Computed properties of Ag2CdTl (Pmm2)

The starting structure is that of AuCd (Pmma), with half of the Cd replaced by Tl and Au replaced by Ag in one ordered arrangement.

How was it computed?
VASP relaxed the cell in PBE, with PBE PAW potentials (Ag, Cd, Tl_d), a 450 eV cutoff, Gaussian smearing of 0.1 eV. A copy was also relaxed with the machine-learned potential PET-MAD-S 1.6.

Computing times, on virtual CPUs of a shared server
Method | k-points | One run
PBE (VASP) | 11×7×7 | 4.1 min on 1 CPU
r2SCAN (VASP) | 11×7×7 | 6.4 min on 2 CPUs
PET-MAD-S 1.6 | n/a | under 1 s on 1 CPU
One run is the wall time to compute the 4-atom cell from scratch, at fixed geometry with those k-points, plus any analysis of its bands, orbitals and charges, which differs between methods.

The density of states is a broadened average over interpolated bands, and can be 20% or more from the value at the Fermi level itself. The Fermi velocity is from interpolated bands, which at times puts it 10 to 20% too low. The k-mesh alone can make changes of about 3% in the density of states, so its trend here is hardly resolved.

Where are the atoms?
The crystal is orthorhombic (Pmm2). Its primitive cell in JSON:
{"lattice_angstrom": [[3.2806, 0.0, 0.0], [0.0, 4.8608, 0.0], [0.0, 0.0, 5.3732]], "species": ["Ag", "Ag", "Cd", "Tl"], "fractional": [[0.5, 0.5, 0.1726], [0.5, 0.0, 0.8424], [0.0, 0.0, 0.305], [0.0, 0.5, 0.6801]]}

What does the calculation predict?
Property | PBE | PET-MAD-S 1.6
Formation energy (eV/atom) | 0.067 | 0.058
Volume per atom (Å³) | 21.42 | 20.58
Bulk modulus (GPa) | n/a | 53
Density of states at E_F (states/eV per atom) | 0.31 | n/a
Mean Fermi velocity (10⁵ m/s) | 10.0 | n/a

It has no band gap in PBE.

What is known of its stability?
At 0 K, PET-MAD-S 1.6 finds a vibration that is very soft or unstable. In PBE it is unstable against its elements.